Relaxed structures: Cs2MoOCl5

In Cs2MoOCl5, one O atom in 4 was replaced by N, F or S. All runs used one cell of 36 atoms, in which the atoms and the lattice relaxed.

Cs2MoOCl5 (I4mm), spin-polarized, relaxed in r2SCAN:
{"group": "I4mm", "cell": {"a": 7.258, "c": 10.349}, "sites": [["Cl", "2a", 0, 0, 0.521], ["Cl", "8c", 0.2338, 0.2338, 0.7486], ["Cs", "4b", 0, 0.5, 0.4995], ["Mo", "2a", 0, 0, 0.7688], ["O", "2a", 0, 0, 0.9311]]}

N substituting for O in Cs2MoOCl5 (I4mm), 1 in 4, spin-polarized, relaxed in r2SCAN:
{"group": "I4mm", "cell": {"a": 10.164, "c": 21.079}, "sites": [["Cl", "2a", 0, 0, 0.2429], ["Cl", "2a", 0, 0, 0.7381], ["Cl", "4b", 0, 0.5, 0.4881], ["Cl", "8d", 0, 0.2337, 0.1243], ["Cl", "8d", 0, 0.236, 0.6264], ["Cl", "8d", 0, 0.2644, 0.8758], ["Cl", "8d", 0, 0.2647, 0.3764], ["Cs", "8c", 0.2472, 0.2472, 0.2515], ["Cs", "8c", 0.25, 0.25, 0.499], ["Mo", "2a", 0, 0, 0.1113], ["Mo", "2a", 0, 0, 0.6166], ["Mo", "4b", 0, 0.5, 0.3657], ["N", "2a", 0, 0, 0.0333], ["O", "2a", 0, 0, 0.5369], ["O", "4b", 0, 0.5, 0.2859]]}

N substituting for O in Cs2MoOCl5 (I4mm), 1 in 4, spin-polarized, relaxed in PBEsol:
{"group": "I4mm", "cell": {"a": 10.0, "c": 20.815}, "sites": [["Cl", "2a", 0, 0, 0.2437], ["Cl", "2a", 0, 0, 0.7381], ["Cl", "4b", 0, 0.5, 0.4882], ["Cl", "8d", 0, 0.2363, 0.1251], ["Cl", "8d", 0, 0.2373, 0.6264], ["Cl", "8d", 0, 0.2627, 0.8757], ["Cl", "8d", 0, 0.2632, 0.3769], ["Cs", "8c", 0.2465, 0.2465, 0.2514], ["Cs", "8c", 0.2474, 0.2474, 0.9992], ["Mo", "2a", 0, 0, 0.1119], ["Mo", "2a", 0, 0, 0.6162], ["Mo", "4b", 0, 0.5, 0.3654], ["N", "2a", 0, 0, 0.0323], ["O", "2a", 0, 0, 0.5351], ["O", "4b", 0, 0.5, 0.2843]]}

F substituting for O in Cs2MoOCl5 (I4mm), 1 in 4, spin-polarized, relaxed in r2SCAN:
{"group": "I4mm", "cell": {"a": 10.296, "c": 20.593}, "sites": [["Cl", "2a", 0, 0, 0.2446], ["Cl", "2a", 0, 0, 0.7383], ["Cl", "4b", 0, 0.5, 0.4891], ["Cl", "8d", 0, 0.2327, 0.6236], ["Cl", "8d", 0, 0.2336, 0.1278], ["Cl", "8d", 0, 0.2667, 0.8747], ["Cl", "8d", 0, 0.267, 0.3749], ["Cs", "8c", 0.2448, 0.2448, 0.0007], ["Cs", "8c", 0.2459, 0.2459, 0.7496], ["F", "2a", 0, 0, 0.0359], ["Mo", "2a", 0, 0, 0.1294], ["Mo", "2a", 0, 0, 0.6128], ["Mo", "4b", 0, 0.5, 0.3649], ["O", "2a", 0, 0, 0.5314], ["O", "4b", 0, 0.5, 0.2833]]}

F substituting for O in Cs2MoOCl5 (I4mm), 1 in 4, spin-polarized, relaxed in PBEsol:
{"group": "I4mm", "cell": {"a": 10.169, "c": 20.252}, "sites": [["Cl", "2a", 0, 0, 0.2455], ["Cl", "2a", 0, 0, 0.7391], ["Cl", "4b", 0, 0.5, 0.4897], ["Cl", "8d", 0, 0.2337, 0.6241], ["Cl", "8d", 0, 0.2344, 0.1279], ["Cl", "8d", 0, 0.2657, 0.875], ["Cl", "8d", 0, 0.2661, 0.3752], ["Cs", "8c", 0.2454, 0.2454, 0.0007], ["Cs", "8c", 0.2459, 0.2459, 0.7496], ["F", "2a", 0, 0, 0.0345], ["Mo", "2a", 0, 0, 0.1294], ["Mo", "2a", 0, 0, 0.6128], ["Mo", "4b", 0, 0.5, 0.3647], ["O", "2a", 0, 0, 0.5296], ["O", "4b", 0, 0.5, 0.2814]]}

S substituting for O in Cs2MoOCl5 (I4mm), 1 in 4, spin-polarized, relaxed in r2SCAN:
{"group": "I4mm", "cell": {"a": 10.322, "c": 20.569}, "sites": [["Cl", "2a", 0, 0, 0.237], ["Cl", "2a", 0, 0, 0.7422], ["Cl", "4b", 0, 0.5, 0.4909], ["Cl", "8d", 0, 0.2318, 0.1251], ["Cl", "8d", 0, 0.2328, 0.6281], ["Cl", "8d", 0, 0.267, 0.376], ["Cl", "8d", 0, 0.2677, 0.8768], ["Cs", "8c", 0.2447, 0.2447, 0.5015], ["Cs", "8c", 0.2484, 0.2484, 0.2508], ["Mo", "2a", 0, 0, 0.1118], ["Mo", "2a", 0, 0, 0.6185], ["Mo", "4b", 0, 0.5, 0.3664], ["O", "2a", 0, 0, 0.5368], ["O", "4b", 0, 0.5, 0.2848], ["S", "2a", 0, 0, 0.0083]]}

S substituting for O in Cs2MoOCl5 (I4mm), 1 in 4, spin-polarized, relaxed in PBEsol:
{"group": "I4mm", "cell": {"a": 10.18, "c": 20.228}, "sites": [["Cl", "2a", 0, 0, 0.2372], ["Cl", "2a", 0, 0, 0.7429], ["Cl", "4b", 0, 0.5, 0.4917], ["Cl", "8d", 0, 0.2328, 0.125], ["Cl", "8d", 0, 0.234, 0.6283], ["Cl", "8d", 0, 0.2659, 0.3765], ["Cl", "8d", 0, 0.2664, 0.8773], ["Cs", "8c", 0.2456, 0.2456, 0.5017], ["Cs", "8c", 0.2484, 0.2484, 0.2509], ["Mo", "2a", 0, 0, 0.1112], ["Mo", "2a", 0, 0, 0.6183], ["Mo", "4b", 0, 0.5, 0.3665], ["O", "2a", 0, 0, 0.5348], ["O", "4b", 0, 0.5, 0.2831], ["S", "2a", 0, 0, 0.0059]]}
